Computed properties of In2Sc4GaN7 (Imm2)

In2Sc4GaN7 was derived from Y2Sc4AlN7 (Imm2; itself made from ScN by substitution) by replacing Y by In, then replacing Al by Ga.

How was it computed?
The geometry is from PBE (VASP, 520 eV cutoff) under symmetry constraints. Single-point runs followed with SCAN (VASP). Values from the machine-learned potential MACE-MPA-0 follow a separate relaxation.

Computing times, on virtual CPUs of a shared server
Method | k-points | One run
PBE (VASP) | 7×7×7 | 3.4 min on 4 CPUs
SCAN (VASP) | 7×7×7 | 12 min on 6 CPUs
MACE-MPA-0 | n/a | under 1 s on 1 CPU
One run is the wall time to compute the 14-atom cell from scratch, at fixed geometry with those k-points, plus any analysis of its bands, orbitals and charges, which differs between methods.

Where are the atoms?
The crystal is orthorhombic (Imm2). Its primitive cell in POSCAR format:
In2Sc4GaN7
1.0
3.2169 0 0
0 4.5866 0
-1.6084 -2.2933 11.1623
N Ga Sc In
7 1 4 2
Direct
0.0033 0.5033 0.0066
0.569 0.069 0.1379
0.1429 0.6429 0.2858
0.7084 0.2084 0.4168
0.2872 0.7872 0.5743
0.8575 0.3575 0.7151
0.4338 0.9338 0.8676
0.002 0.002 0.0041
0.5693 0.5693 0.1387
0.1404 0.1404 0.2807
0.7125 0.7125 0.4249
0.8588 0.8588 0.7177
0.2839 0.2839 0.5677
0.4311 0.4311 0.8621

What is known of its stability?
At 0 K, MACE-MPA-0 finds it unstable, with imaginary vibration at the zone centre (down to 109i cm⁻¹).

What does the calculation predict?
Method | Band gap (eV) | Formation energy (eV/atom) | Volume per atom (Å³) | Harmonic-mean electron mass (m_e)
PBE | 1.11 | −0.948 | 11.76 | 0.358
MACE-MPA-0 | n/a | −1.012 | 11.65 | n/a
SCAN | 1.51 | n/a | n/a | 0.386

In PBE the gap is nearly direct; the valence edge is mainly N p; the conduction edge is mainly Sc d.